Relaxed structures: Pd7BiTe2

Films of Pd7BiTe2 with (100) faces were cut to different thicknesses. Each has the bulk's composition, and bare surfaces. Indices refer to the conventional cell of the ordered crystal (I4/mmm). The in-plane lattice was held at the bulk's, and all atoms relaxed.

Pd7BiTe2 (I4/mmm), relaxed in PBEsol:
{"group": "I4/mmm", "cell": {"a": 4.351, "c": 19.492}, "sites": [["Bi", "2b", 0, 0, 0.5], ["Pd", "2a", 0, 0, 0], ["Pd", "4d", 0, 0.5, 0.25], ["Pd", "8g", 0, 0.5, 0.0951], ["Te", "4e", 0, 0, 0.1699]]}

The (100) surface of Pd7BiTe2 (I4/mmm), 4.3 Å film, relaxed in r2SCAN:
20
Lattice="19.6684 0 0 0 4.3901 0 0 0 15.1712" pbc="T T F"
Te 6.597 2.195 6.214
Te 13.071 2.195 6.214
Bi 0 2.195 6.391
Pd 2.393 0 6.581
Pd 17.275 0 6.581
Pd 8.05 0 6.791
Pd 11.618 0 6.791
Pd 5.305 0 6.942
Pd 14.363 0 6.942
Pd 9.834 2.195 7.137
Pd 0 0 8.035
Pd 4.529 2.195 8.229
Pd 15.139 2.195 8.229
Pd 1.784 2.195 8.38
Pd 17.885 2.195 8.38
Pd 7.441 2.195 8.59
Pd 12.228 2.195 8.59
Bi 9.834 0 8.78
Te 3.237 0 8.957
Te 16.431 0 8.957

The (100) surface of Pd7BiTe2 (I4/mmm), 4.3 Å film, relaxed in PBEsol:
20
Lattice="19.5047 0 0 0 4.3497 0 0 0 15.1712" pbc="T T F"
Te 6.549 2.175 6.183
Te 12.956 2.175 6.183
Bi 0 2.175 6.353
Pd 2.407 0 6.616
Pd 17.098 0 6.616
Pd 7.993 0 6.808
Pd 11.512 0 6.808
Pd 5.277 0 6.956
Pd 14.228 0 6.956
Pd 9.752 2.175 7.158
Pd 0 0 8.013
Pd 4.475 2.175 8.215
Pd 15.03 2.175 8.215
Pd 1.76 2.175 8.363
Pd 17.745 2.175 8.363
Pd 7.345 2.175 8.556
Pd 12.159 2.175 8.556
Bi 9.752 0 8.818
Te 3.203 0 8.988
Te 16.301 0 8.988

The (100) surface of Pd7BiTe2 (I4/mmm), 6.5 Å film, relaxed in r2SCAN:
30
Lattice="19.6684 0 0 0 4.3901 0 0 0 17.3423" pbc="T T F"
Te 6.927 2.195 6.081
Te 12.742 2.195 6.081
Pd 8.397 0 6.271
Pd 11.271 0 6.271
Bi 0 2.195 6.535
Pd 1.754 0 6.701
Pd 17.915 0 6.701
Pd 9.834 2.195 6.836
Pd 5.856 0 7.26
Pd 13.812 0 7.26
Pd 0 0 8.671
Te 3.495 0 8.671
Bi 9.834 0 8.671
Te 16.174 0 8.671
Pd 1.873 2.195 8.671
Pd 4.896 2.195 8.671
Pd 7.644 2.195 8.671
Pd 12.024 2.195 8.671
Pd 14.772 2.195 8.671
Pd 17.796 2.195 8.671
Pd 5.856 0 10.082
Pd 13.812 0 10.082
Pd 9.834 2.195 10.506
Pd 1.754 0 10.641
Pd 17.915 0 10.641
Bi 0 2.195 10.807
Pd 8.397 0 11.071
Pd 11.271 0 11.071
Te 6.927 2.195 11.261
Te 12.742 2.195 11.261

The (100) surface of Pd7BiTe2 (I4/mmm), 6.5 Å film, relaxed in PBEsol:
30
Lattice="19.5047 0 0 0 4.3497 0 0 0 17.3423" pbc="T T F"
Te 6.882 2.175 6.1
Te 12.623 2.175 6.1
Pd 8.345 0 6.239
Pd 11.16 0 6.239
Bi 0 2.175 6.557
Pd 1.754 0 6.73
Pd 17.751 0 6.73
Pd 9.752 2.175 6.849
Pd 5.854 0 7.283
Pd 13.65 0 7.283
Pd 0 0 8.671
Te 3.491 0 8.671
Bi 9.752 0 8.671
Te 16.014 0 8.671
Pd 1.886 2.175 8.671
Pd 4.868 2.175 8.671
Pd 7.592 2.175 8.671
Pd 11.913 2.175 8.671
Pd 14.637 2.175 8.671
Pd 17.619 2.175 8.671
Pd 5.854 0 10.059
Pd 13.65 0 10.059
Pd 9.752 2.175 10.493
Pd 1.754 0 10.612
Pd 17.751 0 10.612
Bi 0 2.175 10.786
Pd 8.345 0 11.103
Pd 11.16 0 11.103
Te 6.882 2.175 11.242
Te 12.623 2.175 11.242

The (100) surface of Pd7BiTe2 (I4/mmm), 8.7 Å film, relaxed in r2SCAN:
40
Lattice="19.6684 0 0 0 4.3901 0 0 0 19.5135" pbc="T T F"
Bi 0 2.195 5.867
Pd 1.442 0 6.294
Pd 18.226 0 6.294
Pd 8.492 0 6.558
Pd 11.176 0 6.558
Te 7.089 2.195 6.571
Te 12.579 2.195 6.571
Pd 9.834 2.195 7.483
Te 3.471 0 7.93
Pd 6.136 0 7.918
Pd 13.532 0 7.918
Te 16.198 0 7.93
Pd 1.827 2.195 8.088
Pd 17.841 2.195 8.088
Pd 0 0 8.663
Pd 4.662 2.195 8.907
Pd 15.006 2.195 8.907
Bi 9.834 0 9.201
Pd 7.507 2.195 9.242
Pd 12.161 2.195 9.242
Pd 2.327 0 10.272
Pd 17.341 0 10.272
Bi 0 2.195 10.313
Pd 5.172 0 10.607
Pd 14.496 0 10.607
Pd 9.834 2.195 10.85
Pd 8.007 0 11.426
Pd 11.661 0 11.426
Pd 3.698 2.195 11.596
Te 6.363 2.195 11.583
Te 13.305 2.195 11.583
Pd 15.97 2.195 11.596
Pd 0 0 12.03
Te 2.745 0 12.943
Te 16.923 0 12.943
Pd 1.342 2.195 12.955
Pd 18.326 2.195 12.955
Pd 8.392 2.195 13.219
Pd 11.276 2.195 13.219
Bi 9.834 0 13.646

The (100) surface of Pd7BiTe2 (I4/mmm), 8.7 Å film, relaxed in PBEsol:
40
Lattice="19.5047 0 0 0 4.3497 0 0 0 19.5135" pbc="T T F"
Bi 0 2.175 5.99
Pd 1.462 0 6.338
Pd 18.043 0 6.338
Pd 8.421 0 6.522
Pd 11.084 0 6.522
Te 7.033 2.175 6.637
Te 12.472 2.175 6.637
Pd 9.752 2.175 7.473
Te 3.493 0 7.943
Te 16.012 0 7.943
Pd 6.165 0 8.021
Pd 13.339 0 8.021
Pd 1.86 2.175 8.138
Pd 17.645 2.175 8.138
Pd 0 0 8.641
Pd 4.672 2.175 8.905
Pd 14.832 2.175 8.905
Bi 9.752 0 9.183
Pd 7.488 2.175 9.281
Pd 12.017 2.175 9.281
Pd 2.264 0 10.232
Pd 17.24 0 10.232
Bi 0 2.175 10.331
Pd 5.08 0 10.609
Pd 14.425 0 10.609
Pd 9.752 2.175 10.873
Pd 7.893 0 11.376
Pd 11.612 0 11.376
Pd 3.587 2.175 11.493
Pd 15.918 2.175 11.493
Te 6.26 2.175 11.571
Te 13.245 2.175 11.571
Pd 0 0 12.04
Te 2.72 0 12.877
Te 16.785 0 12.877
Pd 1.331 2.175 12.991
Pd 18.174 2.175 12.991
Pd 8.29 2.175 13.175
Pd 11.215 2.175 13.175
Bi 9.752 0 13.523
